Relaxed structures from a DFT study of interstitial Ni in GaN (P63mc)

They can include metastable forms and reference structures, such as a clean host or a free molecule. Learned potentials proposed many of the starting structures, and made any amorphous part.

A periodic cell (Ga36N36Ni, charge +2, atomic moments summing to 1.9 μB), relaxed in r2SCAN:
73
Lattice="9.5516 0 0 4.7758 8.2719 0 0 0 10.3689" pbc="T T T"
Ga 3.195 1.857 0.019
Ga 6.353 1.855 0.019
Ga 4.773 4.595 0.019
Ga 7.945 4.598 0.007
Ga 11.148 4.598 0.005
Ga 9.546 7.372 0.005
Ni 14.312 8.269 0.973
N 9.547 1.806 1.939
N 6.33 7.38 1.939
N 12.75 7.372 1.939
N 3.191 1.852 1.964
N 6.345 1.853 1.964
N 4.769 4.583 1.964
N 7.946 4.598 1.952
N 11.139 4.596 1.951
N 9.541 7.362 1.951
Ga 4.768 0.929 2.616
Ga 3.18 3.679 2.617
Ga 6.356 3.679 2.619
Ga 9.541 3.697 2.602
Ga 7.963 6.43 2.602
Ga 11.117 6.428 2.605
Ga 1.661 0.968 2.683
Ga 7.873 0.969 2.683
Ga 4.767 6.349 2.684
N 9.547 3.679 4.537
N 7.946 6.448 4.537
N 11.145 6.447 4.539
N 1.592 0.933 4.593
N 4.772 0.935 4.557
N 7.951 0.933 4.592
N 3.186 3.685 4.558
N 6.358 3.684 4.56
N 4.771 6.439 4.592
Ga 3.193 1.857 5.217
Ga 6.35 1.856 5.219
Ga 9.547 1.855 5.208
Ga 4.771 4.593 5.221
Ga 7.949 4.602 5.172
Ga 11.146 4.601 5.171
Ga 6.367 7.362 5.208
Ga 9.546 7.371 5.17
Ga 12.726 7.362 5.208
N 7.944 4.597 7.116
N 11.142 4.595 7.116
N 9.541 7.368 7.114
N 3.177 1.845 7.165
N 6.36 1.844 7.169
N 9.542 1.848 7.163
N 4.767 4.605 7.171
N 6.361 7.357 7.163
N 12.722 7.357 7.164
Ga 9.542 3.709 7.726
Ga 7.972 6.426 7.726
Ga 11.11 6.426 7.722
Ga 1.586 0.928 7.766
Ga 4.767 0.922 7.785
Ga 7.95 0.926 7.773
Ga 3.173 3.685 7.785
Ga 6.362 3.685 7.786
Ga 4.766 6.442 7.774
N 4.774 0.925 9.741
N 3.179 3.69 9.741
N 6.365 3.688 9.742
N 9.546 3.768 9.683
N 8.027 6.398 9.682
N 11.065 6.399 9.678
N 1.578 0.922 9.761
N 7.976 0.918 9.773
N 4.771 6.471 9.777
Ga 6.517 7.286 10.249
Ga 12.575 7.277 10.249
Ga 9.556 2.015 10.253

A periodic cell (Ga36N36Ni, charge +4), relaxed in r2SCAN:
73
Lattice="9.5516 0 0 4.7758 8.2719 0 0 0 10.3689" pbc="T T T"
Ga 3.227 1.86 0.032
Ga 6.372 1.854 0.038
Ga 4.798 4.58 0.032
Ni 0 0 0.852
N 9.57 1.756 1.905
N 7.962 4.602 1.942
N 11.165 4.589 1.938
N 6.28 7.42 1.893
N 9.558 7.373 1.935
N 12.832 7.406 1.889
N 3.21 1.85 1.966
N 6.369 1.851 1.972
N 4.787 4.585 1.967
Ga 4.786 0.94 2.626
Ga 3.21 3.671 2.625
Ga 6.369 3.675 2.627
Ga 9.557 3.71 2.594
Ga 7.994 6.42 2.592
Ga 11.11 6.413 2.595
Ga 1.681 0.975 2.686
Ga 7.896 0.972 2.691
Ga 4.782 6.345 2.691
N 9.569 3.672 4.516
N 7.961 6.453 4.514
N 11.175 6.452 4.513
N 1.615 0.934 4.589
N 4.796 0.944 4.563
N 7.977 0.931 4.593
N 3.213 3.681 4.563
N 6.377 3.681 4.565
N 4.793 6.44 4.592
Ga 3.212 1.856 5.226
Ga 6.381 1.854 5.229
Ga 9.573 1.85 5.212
Ga 4.799 4.597 5.227
Ga 7.968 4.599 5.157
Ga 11.18 4.598 5.155
Ga 6.386 7.367 5.208
Ga 9.569 7.383 5.154
Ga 12.756 7.365 5.213
N 7.964 4.595 7.099
N 11.163 4.593 7.092
N 9.564 7.364 7.094
N 3.197 1.839 7.183
N 6.391 1.836 7.189
N 9.567 1.848 7.168
N 4.786 4.603 7.185
N 6.384 7.355 7.163
N 12.743 7.353 7.171
Ga 9.563 3.712 7.707
Ga 7.998 6.42 7.704
Ga 11.123 6.418 7.703
Ga 1.599 0.918 7.763
Ga 4.791 0.913 7.782
Ga 7.987 0.916 7.77
Ga 3.19 3.682 7.783
Ga 6.386 3.68 7.784
Ga 4.79 6.444 7.761
N 4.8 0.921 9.737
N 3.197 3.687 9.736
N 6.389 3.679 9.74
N 9.568 3.787 9.665
N 8.06 6.388 9.663
N 11.068 6.388 9.659
N 1.573 0.902 9.795
N 8.035 0.89 9.819
N 4.787 6.487 9.798
Ga 9.581 2.062 10.249
Ga 12.567 7.241 10.223
Ga 6.566 7.258 10.233
Ga 7.965 4.597 10.365
Ga 11.172 4.598 10.361
Ga 9.567 7.371 10.357

A periodic cell (Ga36N36Ni, charge +4, atomic moments summing to 3.5 μB), relaxed in r2SCAN:
73
Lattice="9.5516 0 0 4.7758 8.2719 0 0 0 10.3689" pbc="T T T"
Ga 3.218 1.84 0.023
Ga 6.379 1.839 0.022
Ga 4.797 4.58 0.023
Ga 7.97 4.586 0.01
Ga 11.171 4.588 0.009
Ga 9.571 7.354 0.007
Ni 4.793 8.265 0.99
N 9.569 1.786 1.946
N 6.356 7.364 1.943
N 12.777 7.362 1.943
N 3.216 1.839 1.967
N 6.367 1.839 1.966
N 4.792 4.567 1.967
N 7.971 4.581 1.956
N 11.163 4.582 1.955
N 9.567 7.349 1.954
Ga 4.792 0.912 2.613
Ga 3.202 3.663 2.614
Ga 6.38 3.663 2.615
Ga 9.568 3.677 2.598
Ga 7.99 6.413 2.599
Ga 11.144 6.413 2.6
Ga 1.69 0.951 2.687
Ga 7.896 0.951 2.686
Ga 4.789 6.333 2.681
N 9.573 3.661 4.537
N 7.974 6.433 4.539
N 11.171 6.434 4.539
N 1.62 0.916 4.596
N 4.798 0.922 4.559
N 7.976 0.916 4.596
N 3.21 3.669 4.559
N 6.382 3.668 4.561
N 4.797 6.424 4.592
Ga 3.222 1.842 5.22
Ga 6.383 1.84 5.222
Ga 9.576 1.839 5.211
Ga 4.8 4.579 5.22
Ga 7.979 4.588 5.17
Ga 11.171 4.589 5.171
Ga 6.396 7.344 5.212
Ga 12.754 7.345 5.211
Ga 9.576 7.355 5.172
N 7.967 4.583 7.113
N 11.164 4.583 7.115
N 9.564 7.354 7.115
N 3.2 1.832 7.168
N 6.383 1.831 7.17
N 9.566 1.834 7.163
N 4.79 4.588 7.168
N 6.385 7.341 7.165
N 12.746 7.341 7.164
Ga 9.563 3.69 7.734
Ga 7.993 6.41 7.733
Ga 11.133 6.411 7.732
Ga 1.605 0.908 7.775
Ga 4.789 0.903 7.794
Ga 7.975 0.906 7.777
Ga 3.191 3.667 7.794
Ga 6.383 3.667 7.795
Ga 4.787 6.424 7.783
N 4.796 0.911 9.744
N 3.199 3.674 9.745
N 6.388 3.673 9.744
N 9.568 3.757 9.686
N 8.05 6.385 9.684
N 11.092 6.389 9.684
N 1.597 0.907 9.768
N 8 0.904 9.772
N 4.795 6.454 9.778
Ga 9.576 2.003 10.248
Ga 6.536 7.266 10.251
Ga 12.607 7.264 10.253

A periodic cell (Ga36N36Ni), relaxed in r2SCAN:
73
Lattice="9.5516 0 0 4.7758 8.2719 0 0 0 10.3689" pbc="T T T"
Ni 0.158 0.087 1.609
N 3.239 1.867 1.931
N 6.35 1.852 1.935
N 9.477 1.965 1.932
N 4.781 4.565 1.935
N 7.97 4.599 1.941
N 11.153 4.597 1.94
N 6.438 7.211 1.928
N 12.681 7.315 1.942
N 9.56 7.357 1.939
Ga 4.795 0.916 2.581
Ga 7.88 0.96 2.647
Ga 3.192 3.69 2.581
Ga 6.384 3.682 2.579
Ga 9.556 3.722 2.596
Ga 4.774 6.337 2.647
Ga 8.002 6.413 2.595
Ga 11.128 6.422 2.586
Ga 1.738 1.008 2.681
N 4.795 0.925 4.533
N 3.2 3.688 4.533
N 6.382 3.683 4.533
N 9.568 3.692 4.544
N 7.982 6.438 4.543
N 11.154 6.438 4.536
N 1.635 0.943 4.589
N 7.962 0.93 4.57
N 4.788 6.428 4.57
Ga 3.229 1.863 5.202
Ga 6.372 1.853 5.193
Ga 9.565 1.854 5.172
Ga 4.792 4.589 5.193
Ga 7.971 4.601 5.181
Ga 11.161 4.604 5.182
Ga 6.389 7.355 5.17
Ga 9.568 7.362 5.181
Ga 12.742 7.355 5.178
N 3.208 1.849 7.134
N 6.371 1.848 7.131
N 9.56 1.843 7.117
N 4.789 4.588 7.131
N 7.967 4.596 7.124
N 11.158 4.597 7.127
N 6.379 7.353 7.116
N 9.564 7.359 7.126
N 12.742 7.354 7.121
Ga 1.607 0.925 7.739
Ga 7.965 0.923 7.748
Ga 4.784 6.432 7.747
Ga 4.79 0.921 7.776
Ga 3.195 3.682 7.776
Ga 6.381 3.681 7.777
Ga 9.562 3.682 7.757
Ga 7.973 6.435 7.756
Ga 11.153 6.436 7.764
N 1.627 0.937 9.674
N 4.792 0.924 9.722
N 7.956 0.933 9.685
N 3.198 3.685 9.723
N 6.385 3.684 9.724
N 9.568 3.699 9.7
N 4.788 6.42 9.684
N 7.99 6.433 9.698
N 11.154 6.438 9.709
Ga 3.197 1.844 10.344
Ga 9.563 1.863 10.313
Ga 6.397 7.346 10.312
Ga 12.749 7.358 10.331
Ga 6.383 1.845 10.351
Ga 4.791 4.603 10.352
Ga 7.977 4.604 10.36
Ga 11.158 4.604 10.355
Ga 9.568 7.359 10.355

A periodic cell (Ga36N36Ni, charge +2, atomic moments summing to 1.9 μB), relaxed in r2SCAN:
73
Lattice="9.5516 0 0 4.7758 8.2719 0 0 0 10.3689" pbc="T T T"
Ga 3.208 1.817 0.025
Ga 9.56 1.818 0.022
Ga 4.809 4.59 0.036
Ga 7.963 4.588 0.035
Ga 11.162 4.588 0.018
Ga 6.384 7.321 0.034
N 6.377 1.829 1.928
N 9.555 7.329 1.928
N 12.756 7.327 1.929
N 3.2 1.817 1.977
N 9.559 1.818 1.977
N 4.791 4.578 1.981
N 7.972 4.577 1.982
N 11.156 4.581 1.97
N 6.38 7.333 1.981
Ga 4.812 0.884 2.538
Ga 7.944 0.885 2.533
Ga 11.154 6.441 2.536
Ga 1.604 0.899 2.579
Ga 3.198 3.662 2.576
Ga 6.38 3.655 2.6
Ga 9.564 3.662 2.577
Ga 4.786 6.417 2.6
Ga 7.974 6.417 2.601
N 4.861 0.863 4.496
N 7.902 0.863 4.49
N 11.158 6.503 4.493
N 1.607 0.925 4.577
N 3.187 3.656 4.569
N 6.386 3.66 4.557
N 9.587 3.654 4.575
N 4.792 6.421 4.557
N 7.976 6.42 4.557
Ga 3.341 1.747 5.046
Ga 9.421 1.742 5.038
Ga 11.169 4.749 5.053
Ga 6.382 1.835 5.189
Ga 4.803 4.589 5.203
Ga 7.969 4.587 5.202
Ga 6.384 7.329 5.204
Ga 9.556 7.332 5.191
Ga 12.761 7.333 5.189
Ni 1.595 2.74 6.17
N 3.171 1.837 7.128
N 6.379 1.822 7.134
N 9.587 1.831 7.126
N 11.164 4.531 7.132
N 9.562 7.328 7.134
N 12.753 7.327 7.133
N 4.805 4.582 7.15
N 7.964 4.584 7.151
N 6.383 7.318 7.15
Ga 4.799 0.888 7.78
Ga 7.956 0.891 7.782
Ga 6.385 3.662 7.795
Ga 4.793 6.412 7.797
Ga 7.972 6.413 7.798
Ga 11.159 6.418 7.779
Ga 1.602 0.805 7.876
Ga 3.291 3.691 7.882
Ga 9.485 3.702 7.879
N 4.787 0.906 9.717
N 7.981 0.907 9.718
N 6.387 3.668 9.738
N 4.798 6.414 9.739
N 7.971 6.414 9.741
N 11.161 6.409 9.716
N 1.609 0.895 9.778
N 3.211 3.662 9.781
N 9.563 3.663 9.78
Ga 6.382 1.831 10.352
Ga 9.563 7.333 10.352
Ga 12.756 7.333 10.353

A periodic cell (Ga36N36Ni, charge +1, atomic moments summing to 0.9 μB), relaxed in r2SCAN:
73
Lattice="9.5516 0 0 4.7758 8.2719 0 0 0 10.3689" pbc="T T T"
Ga 9.543 1.831 0.003
Ga 4.762 4.585 0.007
Ga 7.946 4.581 0.005
Ga 11.132 4.586 -0.001
Ga 6.351 7.342 0.007
Ni 10.99 8.171 1.63
N 6.377 1.859 1.946
N 9.424 7.288 1.912
N 3.133 1.846 1.955
N 9.561 1.842 1.958
N 11.131 4.542 1.957
N 4.757 4.579 1.964
N 7.943 4.573 1.96
N 6.344 7.34 1.962
N 12.768 7.349 1.95
Ga 1.57 0.901 2.607
Ga 3.171 3.661 2.613
Ga 6.357 3.687 2.609
Ga 9.53 3.663 2.611
Ga 4.787 6.407 2.613
Ga 7.896 6.389 2.62
Ga 4.637 1.03 2.734
Ga 8.048 0.965 2.687
Ga 11.197 6.246 2.741
N 1.575 0.908 4.555
N 4.742 0.92 4.619
N 7.953 0.913 4.593
N 3.168 3.662 4.56
N 6.351 3.664 4.551
N 9.537 3.663 4.557
N 4.76 6.421 4.554
N 7.939 6.417 4.56
N 11.133 6.399 4.625
Ga 3.139 1.84 5.238
Ga 6.356 1.84 5.211
Ga 9.551 1.835 5.221
Ga 4.759 4.583 5.201
Ga 7.946 4.578 5.2
Ga 11.127 4.55 5.237
Ga 6.35 7.346 5.2
Ga 9.524 7.333 5.205
Ga 12.735 7.34 5.217
N 6.348 1.825 7.148
N 4.752 4.577 7.145
N 7.941 4.57 7.141
N 6.342 7.342 7.142
N 9.526 7.332 7.148
N 3.151 1.828 7.167
N 9.539 1.826 7.157
N 11.124 4.567 7.167
N 12.719 7.337 7.153
Ga 1.568 0.9 7.803
Ga 4.751 0.907 7.762
Ga 7.944 0.908 7.77
Ga 3.168 3.662 7.806
Ga 6.346 3.666 7.777
Ga 9.528 3.659 7.8
Ga 4.761 6.413 7.778
Ga 7.924 6.408 7.761
Ga 11.125 6.412 7.766
N 4.753 0.915 9.71
N 7.961 0.918 9.717
N 6.352 3.682 9.727
N 9.54 3.669 9.749
N 4.774 6.413 9.728
N 7.911 6.402 9.706
N 11.132 6.411 9.715
N 1.579 0.906 9.751
N 3.172 3.666 9.753
Ga 6.36 1.852 10.311
Ga 9.489 7.315 10.263
Ga 12.747 7.339 10.312
Ga 3.172 1.826 10.367

A periodic cell (Ga70N70Ni, charge +2, atomic moments summing to 1.9 μB), relaxed in r2SCAN:
141
Lattice="9.5516 5.5146 -5.1844 3.1839 11.0292 5.1844 11.1435 -2.7573 5.1844" pbc="T T T"
Ni 9.548 5.509 -4.245
N 7.986 4.61 -3.259
N 11.115 4.617 -3.257
N 9.556 7.316 -3.259
Ga 6.351 3.666 -2.592
Ga 9.551 3.584 -2.518
Ga 7.88 6.478 -2.518
Ga 11.229 6.482 -2.514
N 6.374 3.678 -0.652
N 12.732 3.685 -0.655
N 9.559 9.18 -0.654
N 1.579 0.91 -0.607
N 9.554 3.673 -0.613
N 15.921 3.672 -0.636
N 7.961 6.434 -0.613
N 11.156 6.438 -0.607
N 14.334 6.436 -0.634
N 12.742 9.193 -0.634
N 11.143 11.95 -0.636
Ga 3.205 1.849 0.018
Ga 6.372 1.839 0.002
Ga 9.543 1.823 0.009
Ga 12.729 1.844 -0.011
Ga 4.781 4.596 0.003
Ga 7.955 4.591 0.017
Ga 11.152 4.595 0.02
Ga 14.325 4.603 0.003
Ga 17.494 4.604 0.016
Ga 6.352 7.35 0.008
Ga 9.557 7.358 0.02
Ga 12.757 7.364 0.029
Ga 15.921 7.357 0.01
Ga 7.963 10.1 -0.011
Ga 11.15 10.103 0.003
Ga 14.333 10.108 0.01
Ga 12.735 12.847 0.017
N 9.543 1.844 1.949
N 15.923 1.837 1.948
N 12.75 1.852 1.939
N 6.369 7.342 1.949
N 19.107 7.339 1.947
N 7.98 10.115 1.939
N 9.553 12.87 1.948
N 15.91 12.876 1.948
N 4.774 -0.912 1.951
N 6.377 1.84 1.952
N 3.211 1.854 1.962
N 1.598 4.59 1.951
N 4.783 4.602 1.953
N 7.956 4.592 1.953
N 11.142 4.596 1.96
N 14.324 4.602 1.953
N 17.488 4.604 1.962
N 9.552 7.35 1.96
N 12.74 7.355 1.971
N 15.921 7.356 1.961
N 11.148 10.103 1.952
N 14.332 10.109 1.961
N 17.511 10.109 1.954
N 12.732 12.842 1.962
Ga 11.149 0.958 2.542
Ga 6.405 9.175 2.542
Ga 4.801 0.924 2.604
Ga 7.962 0.92 2.596
Ga 14.325 0.917 2.591
Ga 3.201 3.695 2.604
Ga 6.369 3.676 2.599
Ga 9.547 3.683 2.589
Ga 12.738 3.686 2.593
Ga 15.895 3.675 2.598
Ga 4.778 6.435 2.597
Ga 7.963 6.425 2.589
Ga 11.147 6.435 2.601
Ga 14.331 6.438 2.602
Ga 17.503 6.447 2.601
Ga 20.701 6.449 2.589
Ga 9.562 9.187 2.593
Ga 12.741 9.191 2.602
Ga 15.92 9.191 2.599
Ga 19.1 9.187 2.587
Ga 7.958 11.946 2.591
Ga 11.131 11.927 2.598
Ga 14.335 11.933 2.601
Ga 17.507 11.946 2.587
Ga 15.937 14.702 2.589
N 7.965 0.914 4.549
N 14.328 0.915 4.545
N 11.151 1.033 4.499
N 6.37 3.676 4.548
N 9.548 3.689 4.538
N 12.748 3.695 4.543
N 15.914 3.672 4.547
N 4.775 6.439 4.55
N 7.97 6.421 4.538
N 6.472 9.137 4.499
N 9.576 9.189 4.543
N 19.089 9.172 4.538
N 7.958 11.948 4.545
N 11.139 11.942 4.547
N 17.489 11.942 4.538
N 20.593 11.888 4.497
N 9.574 -1.85 4.583
N 11.148 6.434 4.554
N 14.334 6.438 4.559
N 17.511 6.426 4.552
N 3.186 9.215 4.585
N 12.744 9.191 4.559
N 15.918 9.188 4.556
N 14.323 11.948 4.552
Ga 11.151 -0.726 5.058
Ga 4.949 10.019 5.056
Ga 22.116 12.769 5.055
Ga 9.527 1.875 5.182
Ga 12.769 1.88 5.186
Ga 7.96 4.594 5.186
Ga 11.145 4.594 5.173
Ga 14.332 4.606 5.193
Ga 6.389 7.311 5.182
Ga 9.552 7.352 5.173
Ga 12.737 7.352 5.187
Ga 15.922 7.354 5.188
Ga 8.014 10.116 5.186
Ga 11.156 10.106 5.193
Ga 14.331 10.109 5.187
Ga 17.506 10.106 5.18
Ga 20.671 10.062 5.183
Ga 19.051 12.869 5.183
N 11.141 4.579 7.124
N 9.536 7.358 7.124
N 17.508 10.108 7.142
N 14.327 4.601 7.153
N 12.728 7.348 7.158
N 15.929 7.348 7.159
N 11.148 10.106 7.153
N 14.329 10.119 7.158
Ga 11.109 6.413 7.722
Ga 12.732 3.678 7.78
Ga 14.327 6.435 7.767
Ga 9.552 9.187 7.78
Ga 12.737 9.19 7.767
Ga 15.921 9.191 7.762

A periodic cell (Ga70N70Ni), relaxed in r2SCAN:
141
Lattice="9.5516 5.5146 -5.1844 3.1839 11.0292 5.1844 11.1435 -2.7573 5.1844" pbc="T T T"
Ni 9.711 5.606 -3.535
N 11.21 4.438 -3.247
N 7.884 4.55 -3.233
N 9.456 7.49 -3.244
Ga 6.323 3.65 -2.586
Ga 9.533 3.564 -2.529
Ga 7.855 6.473 -2.528
Ga 11.301 6.531 -2.485
N 1.614 0.931 -0.681
N 6.357 3.669 -0.634
N 9.547 3.657 -0.604
N 12.745 3.67 -0.634
N 15.917 3.673 -0.64
N 7.942 6.438 -0.604
N 14.337 6.433 -0.632
N 11.178 6.453 -0.58
N 9.551 9.201 -0.634
N 12.741 9.198 -0.632
N 11.14 11.946 -0.64
Ga 3.187 1.84 -0.009
Ga 6.37 1.833 0.006
Ga 9.551 1.815 0.015
Ga 12.74 1.832 -0.003
Ga 4.773 4.599 0.005
Ga 7.948 4.588 0.002
Ga 11.15 4.588 -0.006
Ga 14.329 4.593 0.006
Ga 17.509 4.594 -0.004
Ga 6.347 7.364 0.015
Ga 9.549 7.362 -0.005
Ga 12.772 7.373 0.041
Ga 15.929 7.355 0.005
Ga 7.957 10.117 -0.003
Ga 11.143 10.113 0.006
Ga 14.335 10.117 0.005
Ga 12.733 12.866 -0.004
N 12.733 1.839 1.946
N 11.14 4.595 1.946
N 17.458 4.609 1.949
N 9.549 7.35 1.947
N 19.089 7.384 1.949
N 7.958 10.108 1.946
N 17.511 10.11 1.946
N 12.72 12.812 1.948
N 15.939 12.84 1.949
N 4.797 -0.919 1.955
N 6.388 1.841 1.957
N 9.554 1.834 1.958
N 15.895 1.836 1.952
N 3.257 1.881 1.951
N 1.603 4.615 1.955
N 4.789 4.612 1.956
N 7.957 4.594 1.952
N 14.311 4.599 1.955
N 6.365 7.357 1.958
N 12.744 7.358 1.977
N 15.915 7.357 1.954
N 11.137 10.094 1.955
N 14.329 10.104 1.954
N 9.537 12.848 1.952
Ga 4.817 0.915 2.601
Ga 7.97 0.915 2.597
Ga 11.147 0.921 2.582
Ga 14.314 0.915 2.592
Ga 3.201 3.716 2.601
Ga 6.371 3.679 2.596
Ga 9.55 3.677 2.585
Ga 12.725 3.675 2.588
Ga 15.889 3.67 2.593
Ga 4.777 6.446 2.597
Ga 7.959 6.433 2.585
Ga 11.141 6.433 2.584
Ga 14.332 6.432 2.599
Ga 17.509 6.448 2.588
Ga 20.686 6.5 2.603
Ga 6.37 9.194 2.582
Ga 9.545 9.183 2.589
Ga 12.736 9.197 2.599
Ga 15.922 9.193 2.589
Ga 19.101 9.208 2.586
Ga 7.949 11.94 2.593
Ga 11.122 11.925 2.593
Ga 14.338 11.939 2.588
Ga 17.525 11.939 2.586
Ga 15.97 14.667 2.603
N 9.532 -1.833 4.509
N 7.964 0.919 4.549
N 11.148 0.935 4.527
N 14.328 0.923 4.547
N 6.369 3.676 4.547
N 9.552 3.678 4.537
N 12.733 3.676 4.539
N 15.915 3.675 4.544
N 4.778 6.435 4.548
N 7.962 6.431 4.537
N 11.142 6.432 4.535
N 14.329 6.43 4.546
N 17.512 6.435 4.541
N 3.178 9.169 4.507
N 6.385 9.185 4.527
N 9.551 9.187 4.54
N 12.734 9.192 4.546
N 15.921 9.191 4.54
N 19.104 9.193 4.537
N 7.964 11.946 4.547
N 11.142 11.943 4.544
N 14.33 11.946 4.541
N 17.514 11.946 4.537
N 20.689 11.944 4.533
Ga 11.136 -0.902 5.143
Ga 4.787 10.094 5.142
Ga 9.556 1.843 5.183
Ga 12.736 1.842 5.186
Ga 7.963 4.597 5.18
Ga 11.143 4.597 5.178
Ga 14.322 4.592 5.179
Ga 6.374 7.354 5.182
Ga 9.552 7.35 5.178
Ga 12.732 7.351 5.171
Ga 15.918 7.353 5.175
Ga 7.963 10.108 5.186
Ga 11.138 10.106 5.179
Ga 14.327 10.107 5.175
Ga 17.515 10.112 5.175
Ga 20.692 10.11 5.184
Ga 19.102 12.864 5.184
Ga 22.285 12.865 5.163
N 11.145 4.601 7.13
N 14.33 4.594 7.126
N 9.557 7.352 7.13
N 12.734 7.353 7.119
N 15.921 7.352 7.124
N 11.143 10.114 7.127
N 14.328 10.113 7.125
N 17.516 10.114 7.123
Ga 15.925 9.194 7.748
Ga 12.738 3.694 7.777
Ga 11.147 6.437 7.768
Ga 14.325 6.433 7.75
Ga 9.567 9.185 7.777
Ga 12.733 9.191 7.751

A periodic cell (Ga70N70Ni, charge +1, atomic moments summing to 0.9 μB), relaxed in r2SCAN:
141
Lattice="9.5516 5.5146 -5.1844 3.1839 11.0292 5.1844 11.1435 -2.7573 5.1844" pbc="T T T"
Ni 9.572 5.572 -3.642
N 9.55 7.438 -3.251
N 7.927 4.564 -3.233
N 11.19 4.556 -3.24
Ga 6.335 3.651 -2.58
Ga 9.543 3.537 -2.497
Ga 7.821 6.487 -2.485
Ga 11.286 6.5 -2.472
N 1.606 0.926 -0.658
N 6.368 3.673 -0.636
N 9.553 3.661 -0.596
N 12.738 3.674 -0.641
N 15.917 3.675 -0.637
N 7.948 6.44 -0.59
N 11.162 6.442 -0.58
N 14.333 6.434 -0.634
N 9.553 9.194 -0.639
N 12.739 9.192 -0.634
N 11.143 11.945 -0.637
Ga 3.193 1.843 -0.006
Ga 6.372 1.833 0.006
Ga 9.552 1.809 0.024
Ga 12.741 1.834 -0.004
Ga 4.776 4.598 0.006
Ga 7.951 4.587 0.021
Ga 11.156 4.585 0.019
Ga 14.328 4.596 0.004
Ga 17.505 4.599 -0.008
Ga 6.342 7.367 0.028
Ga 9.551 7.369 0.017
Ga 12.767 7.369 0.039
Ga 15.925 7.356 0.006
Ga 7.959 10.115 -0.002
Ga 11.146 10.11 0.005
Ga 14.334 10.111 0.006
Ga 12.737 12.857 -0.008
N 12.741 1.842 1.946
N 17.471 4.617 1.95
N 19.095 7.367 1.95
N 7.964 10.11 1.948
N 12.736 12.821 1.948
N 15.926 12.854 1.949
N 4.78 -0.918 1.955
N 6.381 1.84 1.955
N 9.551 1.837 1.961
N 15.919 1.837 1.953
N 3.23 1.864 1.953
N 1.601 4.605 1.954
N 4.786 4.604 1.955
N 7.958 4.594 1.961
N 11.141 4.594 1.959
N 14.317 4.598 1.954
N 6.366 7.353 1.965
N 9.55 7.351 1.958
N 12.74 7.354 1.975
N 15.915 7.357 1.956
N 11.142 10.098 1.955
N 14.329 10.101 1.955
N 17.51 10.11 1.952
N 9.549 12.859 1.952
Ga 4.808 0.917 2.601
Ga 7.965 0.916 2.598
Ga 11.15 0.931 2.574
Ga 14.323 0.916 2.591
Ga 3.199 3.703 2.601
Ga 6.369 3.676 2.601
Ga 9.55 3.677 2.596
Ga 12.731 3.676 2.594
Ga 15.89 3.673 2.595
Ga 4.776 6.438 2.598
Ga 7.96 6.432 2.596
Ga 11.143 6.433 2.596
Ga 14.331 6.434 2.601
Ga 17.503 6.459 2.595
Ga 20.692 6.492 2.6
Ga 6.378 9.191 2.58
Ga 9.549 9.187 2.595
Ga 12.737 9.192 2.601
Ga 15.921 9.191 2.594
Ga 19.102 9.203 2.589
Ga 7.954 11.943 2.592
Ga 11.128 11.924 2.594
Ga 14.344 11.926 2.594
Ga 17.52 11.942 2.589
Ga 15.954 14.674 2.598
N 9.538 -1.829 4.519
N 7.962 0.92 4.549
N 14.33 0.921 4.546
N 11.148 0.959 4.523
N 6.37 3.675 4.549
N 9.552 3.682 4.544
N 12.737 3.68 4.543
N 15.919 3.675 4.544
N 4.779 6.431 4.549
N 7.964 6.43 4.544
N 11.144 6.433 4.545
N 14.331 6.432 4.55
N 17.513 6.434 4.546
N 3.187 9.169 4.516
N 6.395 9.178 4.53
N 9.554 9.189 4.544
N 15.923 9.191 4.545
N 19.104 9.19 4.541
N 7.964 11.947 4.547
N 11.144 11.945 4.544
N 14.33 11.947 4.545
N 17.513 11.948 4.541
N 20.679 11.937 4.53
N 12.736 9.192 4.55
Ga 11.14 -0.862 5.092
Ga 4.811 10.082 5.109
Ga 22.263 12.847 5.113
Ga 9.547 1.852 5.182
Ga 12.745 1.851 5.185
Ga 7.961 4.596 5.186
Ga 11.145 4.597 5.182
Ga 14.325 4.595 5.182
Ga 6.376 7.342 5.181
Ga 9.553 7.352 5.183
Ga 12.735 7.351 5.178
Ga 15.919 7.355 5.179
Ga 7.972 10.11 5.186
Ga 11.142 10.106 5.182
Ga 14.33 10.106 5.179
Ga 17.515 10.112 5.177
Ga 20.692 10.103 5.183
Ga 19.097 12.866 5.183
N 11.145 4.594 7.133
N 14.33 4.591 7.131
N 9.55 7.355 7.133
N 12.733 7.35 7.131
N 15.924 7.352 7.134
N 11.139 10.113 7.132
N 14.329 10.114 7.135
N 17.517 10.112 7.13
Ga 14.327 6.428 7.748
Ga 12.73 9.192 7.748
Ga 12.738 3.688 7.779
Ga 11.137 6.43 7.759
Ga 9.558 9.187 7.779
Ga 15.926 9.194 7.752
